Relaxed structures: Mg6CdZnS8

In Mg6CdZnS8, one S atom in 16 (next to 6 Mg) was replaced by As or Bi. All runs used one cell of 32 atoms, in which the atoms and the lattice relaxed.

Mg6CdZnS8 (P4/mmm), relaxed in r2SCAN+D3(BJ):
{"group": "P4/mmm", "cell": {"a": 5.203, "c": 10.356}, "sites": [["Cd", "1b", 0, 0, 0.5], ["Mg", "1c", 0.5, 0.5, 0], ["Mg", "1d", 0.5, 0.5, 0.5], ["Mg", "4i", 0, 0.5, 0.2463], ["S", "2e", 0, 0.5, 0.5], ["S", "2f", 0, 0.5, 0], ["S", "2g", 0, 0, 0.2379], ["S", "2h", 0.5, 0.5, 0.251], ["Zn", "1a", 0, 0, 0]]}

As substituting for S (next to 6 Mg) in Mg6CdZnS8 (P4/mmm), 1 in 16, spin-polarized, relaxed in r2SCAN:
32
Lattice="-5.2412 5.2436 -0.0029 -5.2792 -5.2816 0.0007 5.2623 0.0155 10.4682" pbc="T T T"
S -5.277 -0.028 2.484
S -0.009 -0.018 2.479
Mg -5.347 -2.676 2.559
As -2.648 -2.665 2.619
Mg -7.909 -0.119 2.583
Mg -2.617 0.036 2.557
Mg -5.193 2.63 2.581
S -2.633 2.607 2.621
Cd -5.264 -0.025 5.224
S -2.634 0.008 5.237
Cd -0.004 -0.005 5.229
S -0.031 2.625 5.238
Mg -2.646 -2.656 5.258
S -5.226 2.604 5.252
Mg -2.628 2.608 5.277
S -2.617 5.205 5.253
S -2.651 -2.657 7.805
Mg -0.02 -2.64 7.888
Mg -2.628 -0.027 7.869
Mg 2.625 -0.007 7.888
S -2.63 2.603 7.876
Mg -0.001 2.628 7.868
S -5.268 -0.041 7.963
S -0.017 -0.013 7.964
S -0.046 -2.758 10.447
Mg -2.621 -2.657 10.412
Mg 2.608 -2.583 10.44
S -2.562 -0.058 10.447
S 2.5 0.032 10.447
Zn -5.036 0.078 10.436
Zn 0.08 0.215 10.441
S 0.029 2.692 10.446

As substituting for S (next to 6 Mg) in Mg6CdZnS8 (P4/mmm), 1 in 16, spin-polarized, relaxed in PBEsol:
32
Lattice="-5.228 5.2285 -0.0039 -5.2271 -5.2276 0.0012 5.2302 -0.0055 10.4379" pbc="T T T"
S -5.245 -0.001 2.489
S -0.003 -0.017 2.49
Mg -2.618 0.055 2.55
Mg -5.302 -2.619 2.553
As -2.62 -2.627 2.613
Mg -7.843 -0.078 2.586
Mg -5.169 2.612 2.583
S -2.622 2.603 2.612
Mg -2.615 -2.629 5.246
Cd -5.228 -0.008 5.204
S -2.614 0.017 5.218
Cd -0.002 -0.007 5.205
S -5.2 2.603 5.24
S -0.035 2.607 5.219
S -2.619 5.183 5.241
Mg -2.617 2.601 5.264
S -2.622 -2.627 7.785
Mg -2.613 -0.015 7.833
Mg -0.007 2.609 7.833
Mg -0.006 -2.625 7.861
S -5.23 -0.02 7.928
S -0.015 -0.009 7.929
Mg 2.609 -0.014 7.861
S -2.618 2.597 7.856
S -0.03 -2.81 10.418
Mg -2.591 -2.637 10.384
Mg 2.594 -2.581 10.411
Zn -5.015 0.033 10.406
S -2.477 -0.045 10.417
S 2.419 0.024 10.416
Zn 0.025 0.205 10.406
S 0.024 2.746 10.416

As substituting for S (next to 6 Mg) in Mg6CdZnS8 (P4/mmm), 1 in 16, spin-polarized, relaxed in r2SCAN+D3(BJ):
32
Lattice="-5.1998 5.2 -0.002 -5.2508 -5.2511 0.0003 5.227 0.0233 10.4124" pbc="T T T"
Mg -5.316 -2.666 2.547
S -5.241 -0.032 2.474
Mg -2.592 0.043 2.544
S -0.006 -0.014 2.467
As -2.635 -2.637 2.605
Mg -7.864 -0.117 2.561
Mg -5.156 2.607 2.559
S -2.61 2.588 2.608
Mg -2.63 -2.638 5.23
Cd -5.227 -0.033 5.199
S -2.616 0.005 5.212
Cd -0.003 -0.007 5.202
S -5.189 2.579 5.222
Mg -2.606 2.588 5.25
S -0.024 2.605 5.213
S -2.591 5.171 5.222
S -2.636 -2.638 7.764
Mg -0.022 -2.619 7.841
Mg -2.614 -0.027 7.829
Mg 2.608 0 7.842
S -2.609 2.586 7.831
Mg 0.003 2.608 7.829
S -5.233 -0.042 7.928
S -0.014 -0.012 7.927
S -0.047 -2.698 10.391
Mg -2.614 -2.636 10.357
Mg 2.596 -2.578 10.383
S -2.562 -0.054 10.391
S 2.522 0.033 10.391
Zn -5.056 0.067 10.385
Zn 0.078 0.159 10.388
S 0.034 2.653 10.391

Bi substituting for S (next to 6 Mg) in Mg6CdZnS8 (P4/mmm), 1 in 16, spin-polarized, relaxed in r2SCAN:
32
Lattice="-5.2787 5.2714 -0.0072 -5.3354 -5.328 -0.0001 5.3145 0.0212 10.5872" pbc="T T T"
S -5.314 0.001 2.543
S 0.011 0.005 2.53
Mg -5.471 -2.699 2.564
Mg -8.005 -0.189 2.614
Mg -2.63 0.163 2.566
Mg -5.117 2.644 2.617
Bi -2.654 -2.648 2.686
S -2.627 2.65 2.677
Cd -5.307 -0.026 5.283
S -2.652 0.05 5.347
Cd -0.004 0.006 5.291
S -0.034 2.655 5.347
S -5.228 2.629 5.36
Mg -2.631 2.643 5.421
S -2.626 5.238 5.362
Mg -2.661 -2.66 5.472
S -2.657 -2.651 7.927
Mg -0.007 -2.641 7.99
Mg -2.664 0.002 7.965
Mg 2.655 0.025 7.993
S -2.629 2.648 7.998
Mg 0.021 2.645 7.967
S -5.289 -0.022 8.067
S 0.003 0.025 8.07
Mg -2.653 -2.683 10.489
Mg 2.538 -2.606 10.473
Zn -0.293 -0.055 10.546
Zn -0.077 5.007 10.543
S -0.072 -2.456 10.562
S -2.759 -0.05 10.562
S 2.83 0.076 10.563
S 0.093 2.547 10.566

Bi substituting for S (next to 6 Mg) in Mg6CdZnS8 (P4/mmm), 1 in 16, spin-polarized, relaxed in PBEsol:
32
Lattice="-5.2499 5.2475 -0.0062 -5.2955 -5.2931 -0.0003 5.2792 0.0168 10.5258" pbc="T T T"
S -5.283 0.004 2.523
S 0.006 0.005 2.519
Mg -5.443 -2.672 2.565
Mg -7.944 -0.187 2.607
Mg -2.625 0.168 2.566
Mg -5.087 2.635 2.608
Bi -2.639 -2.633 2.666
S -2.618 2.638 2.664
Cd -5.275 -0.019 5.258
S -2.639 0.048 5.301
Cd -0.006 0.006 5.263
S -5.203 2.62 5.321
S -0.034 2.64 5.298
S -2.616 5.215 5.32
Mg -2.641 -2.643 5.443
Mg -2.618 2.63 5.378
S -2.642 -2.633 7.886
Mg -0.006 -2.626 7.943
Mg -2.643 0.003 7.917
Mg 2.635 0.022 7.944
S -2.615 2.635 7.938
Mg 0.017 2.635 7.917
S -5.258 -0.015 8.017
S 0 0.023 8.024
Mg -2.636 -2.662 10.438
Mg 2.55 -2.597 10.401
S -0.065 -2.451 10.508
S -2.753 -0.049 10.507
Zn -0.261 -0.047 10.501
S 2.803 0.069 10.507
S 0.074 2.528 10.508
Zn -0.065 5.013 10.49

Bi substituting for S (next to 6 Mg) in Mg6CdZnS8 (P4/mmm), 1 in 16, spin-polarized, relaxed in r2SCAN+D3(BJ):
32
Lattice="-5.239 5.2348 -0.0055 -5.2962 -5.292 0.0002 5.2729 0.0229 10.5181" pbc="T T T"
S -5.276 -0.004 2.525
S 0.006 0.007 2.51
Mg -5.434 -2.681 2.557
Mg -7.942 -0.187 2.597
Mg -2.615 0.159 2.555
Mg -5.086 2.628 2.595
Bi -2.639 -2.631 2.667
S -2.613 2.631 2.663
Cd -5.27 -0.025 5.252
S -2.635 0.047 5.311
Cd -0.006 0.006 5.258
S -5.196 2.61 5.324
S -0.034 2.637 5.308
S -2.609 5.205 5.322
Mg -2.644 -2.64 5.435
Mg -2.615 2.625 5.379
S -2.643 -2.633 7.878
Mg -0.009 -2.624 7.939
Mg -2.643 0.001 7.917
Mg 2.632 0.025 7.939
S -2.612 2.629 7.939
Mg 0.018 2.631 7.917
S -5.256 -0.021 8.018
S 0.001 0.021 8.019
Mg -2.639 -2.661 10.427
Mg 2.542 -2.595 10.403
S -0.069 -2.469 10.497
S -2.731 -0.052 10.496
Zn -0.247 -0.054 10.487
S 2.777 0.074 10.495
S 0.078 2.539 10.497
Zn -0.069 5.022 10.487
